Relaxed structures: VNi5Cu2

In VNi5Cu2, every Ni atom was replaced by Fe or Co. Each began in the structure of VNi5Cu2, and the atoms and the lattice relaxed within its symmetry.

VNi5Cu2 (I4/mmm), relaxed in PBEsol (VASP):
{"group": "I4/mmm", "cell": {"a": 3.539, "c": 13.785}, "sites": [["Cu", "4e", 0, 0, 0.2516], ["Ni", "2b", 0, 0, 0.5], ["Ni", "8g", 0, 0.5, 0.1222], ["V", "2a", 0, 0, 0]]}
